Relaxed structures: TbN

Films of TbN with (001) faces were cut to different thicknesses. Each has the bulk's composition, and bare surfaces. The in-plane lattice was held at the bulk's, and all atoms relaxed.

TbN (Fm-3m), spin-polarized, relaxed in PBE (VASP):
{"group": "Fm-3m", "cell": {"a": 4.908}, "sites": [["N", "4a", 0, 0, 0], ["Tb", "4b", 0, 0, 0.5]]}

The (001) surface of TbN (Fm-3m), 4.9 Å film, spin-polarized, relaxed in PBE (VASP):
4
Lattice="3.4706 0 0 0 3.4706 0 0 0 15.4542" pbc="T T F"
Tb 0 0 6.543
N 1.735 1.735 6.643
N 0 0 8.812
Tb 1.735 1.735 8.911
